Relaxed structures: Ni3Ga2Al

In Ni3Ga2Al, every Ni atom was replaced by Cu or Ir. Each began in the structure of Ni3Ga2Al, and the atoms and the lattice relaxed within its symmetry.

Ni3Ga2Al (P4/mmm), relaxed in LDA (VASP):
{"group": "P4/mmm", "cell": {"a": 2.855, "c": 8.441}, "sites": [["Al", "1d", 0.5, 0.5, 0.5], ["Ga", "2h", 0.5, 0.5, 0.1674], ["Ni", "1a", 0, 0, 0], ["Ni", "2g", 0, 0, 0.3333]]}

Ni3Ga2Al (P4/mmm), relaxed in r2SCAN-L (VASP):
{"group": "P4/mmm", "cell": {"a": 2.9, "c": 8.547}, "sites": [["Al", "1d", 0.5, 0.5, 0.5], ["Ga", "2h", 0.5, 0.5, 0.1681], ["Ni", "1a", 0, 0, 0], ["Ni", "2g", 0, 0, 0.3351]]}

Ni3Ga2Al (P4/mmm), relaxed in SCAN (VASP):
{"group": "P4/mmm", "cell": {"a": 2.869, "c": 8.512}, "sites": [["Al", "1d", 0.5, 0.5, 0.5], ["Ga", "2h", 0.5, 0.5, 0.1681], ["Ni", "1a", 0, 0, 0], ["Ni", "2g", 0, 0, 0.336]]}

Ni3Ga2Al (P4/mmm), relaxed in HSE06 (our DFT code):
{"group": "P4/mmm", "cell": {"a": 2.847, "c": 8.823}, "sites": [["Al", "1d", 0.5, 0.5, 0.5], ["Ga", "2h", 0.5, 0.5, 0.1681], ["Ni", "1a", 0, 0, 0], ["Ni", "2g", 0, 0, 0.3364]]}

Cu3Ga2Al (P4/mmm), unstable to distortion according to a learned potential, relaxed in PBEsol (our DFT code):
{"group": "P4/mmm", "cell": {"a": 3.155, "c": 7.976}, "sites": [["Al", "1d", 0.5, 0.5, 0.5], ["Cu", "1a", 0, 0, 0], ["Cu", "2g", 0, 0, 0.3362], ["Ga", "2h", 0.5, 0.5, 0.167]]}

Cu3Ga2Al (P4/mmm), unstable to distortion according to a learned potential, relaxed in LDA (VASP):
{"group": "P4/mmm", "cell": {"a": 3.127, "c": 7.883}, "sites": [["Al", "1d", 0.5, 0.5, 0.5], ["Cu", "1a", 0, 0, 0], ["Cu", "2g", 0, 0, 0.3357], ["Ga", "2h", 0.5, 0.5, 0.1667]]}

Cu3Ga2Al (P4/mmm), unstable to distortion according to a learned potential, relaxed in r2SCAN-L (VASP):
{"group": "P4/mmm", "cell": {"a": 3.189, "c": 7.971}, "sites": [["Al", "1d", 0.5, 0.5, 0.5], ["Cu", "1a", 0, 0, 0], ["Cu", "2g", 0, 0, 0.3372], ["Ga", "2h", 0.5, 0.5, 0.1676]]}

Cu3Ga2Al (P4/mmm), unstable to distortion according to a learned potential, relaxed in SCAN (VASP):
{"group": "P4/mmm", "cell": {"a": 3.139, "c": 7.973}, "sites": [["Al", "1d", 0.5, 0.5, 0.5], ["Cu", "1a", 0, 0, 0], ["Cu", "2g", 0, 0, 0.3359], ["Ga", "2h", 0.5, 0.5, 0.167]]}

Cu3Ga2Al (P4/mmm), unstable to distortion according to a learned potential, relaxed in HSE06 (our DFT code):
{"group": "P4/mmm", "cell": {"a": 3.193, "c": 8.083}, "sites": [["Al", "1d", 0.5, 0.5, 0.5], ["Cu", "1a", 0, 0, 0], ["Cu", "2g", 0, 0, 0.3369], ["Ga", "2h", 0.5, 0.5, 0.1677]]}

Ir3Ga2Al (P4/mmm), relaxed in LDA (VASP):
{"group": "P4/mmm", "cell": {"a": 2.966, "c": 9.177}, "sites": [["Al", "1d", 0.5, 0.5, 0.5], ["Ga", "2h", 0.5, 0.5, 0.1677], ["Ir", "1a", 0, 0, 0], ["Ir", "2g", 0, 0, 0.3362]]}

Ir3Ga2Al (P4/mmm), relaxed in r2SCAN-L (VASP):
{"group": "P4/mmm", "cell": {"a": 3.025, "c": 9.137}, "sites": [["Al", "1d", 0.5, 0.5, 0.5], ["Ga", "2h", 0.5, 0.5, 0.1677], ["Ir", "1a", 0, 0, 0], ["Ir", "2g", 0, 0, 0.3365]]}

Ir3Ga2Al (P4/mmm), relaxed in SCAN (VASP):
{"group": "P4/mmm", "cell": {"a": 2.986, "c": 8.937}, "sites": [["Al", "1d", 0.5, 0.5, 0.5], ["Ga", "2h", 0.5, 0.5, 0.168], ["Ir", "1a", 0, 0, 0], ["Ir", "2g", 0, 0, 0.3355]]}

Cu3Ga2Al (P4/mmm), held on the lattice of Ni3Ga2Al, relaxed in r2SCAN (our DFT code):
{"group": "P4/mmm", "cell": {"a": 2.887, "c": 8.53}, "sites": [["Al", "1d", 0.5, 0.5, 0.5], ["Cu", "1a", 0, 0, 0], ["Cu", "2g", 0, 0, 0.3371], ["Ga", "2h", 0.5, 0.5, 0.1688]]}

Cu3Ga2Al (P4/mmm), held on the lattice of Ni3Ga2Al, relaxed in PBEsol (our DFT code):
{"group": "P4/mmm", "cell": {"a": 2.882, "c": 8.532}, "sites": [["Al", "1d", 0.5, 0.5, 0.5], ["Cu", "1a", 0, 0, 0], ["Cu", "2g", 0, 0, 0.3372], ["Ga", "2h", 0.5, 0.5, 0.1685]]}

Cu3Ga2Al (P4/mmm), held on the lattice of Ni3Ga2Al, relaxed in LDA (VASP):
{"group": "P4/mmm", "cell": {"a": 2.855, "c": 8.441}, "sites": [["Al", "1d", 0.5, 0.5, 0.5], ["Cu", "1a", 0, 0, 0], ["Cu", "2g", 0, 0, 0.3368], ["Ga", "2h", 0.5, 0.5, 0.1684]]}

Cu3Ga2Al (P4/mmm), held on the lattice of Ni3Ga2Al, relaxed in r2SCAN-L (VASP):
{"group": "P4/mmm", "cell": {"a": 2.901, "c": 8.545}, "sites": [["Al", "1d", 0.5, 0.5, 0.5], ["Cu", "1a", 0, 0, 0], ["Cu", "2g", 0, 0, 0.3382], ["Ga", "2h", 0.5, 0.5, 0.1688]]}

Cu3Ga2Al (P4/mmm), held on the lattice of Ni3Ga2Al, relaxed in SCAN (VASP):
{"group": "P4/mmm", "cell": {"a": 2.867, "c": 8.522}, "sites": [["Al", "1d", 0.5, 0.5, 0.5], ["Cu", "1a", 0, 0, 0], ["Cu", "2g", 0, 0, 0.3373], ["Ga", "2h", 0.5, 0.5, 0.1686]]}

Cu3Ga2Al (P4/mmm), held on the lattice of Ni3Ga2Al, relaxed in HSE06 (our DFT code):
{"group": "P4/mmm", "cell": {"a": 2.847, "c": 8.823}, "sites": [["Al", "1d", 0.5, 0.5, 0.5], ["Cu", "1a", 0, 0, 0], ["Cu", "2g", 0, 0, 0.3399], ["Ga", "2h", 0.5, 0.5, 0.1706]]}
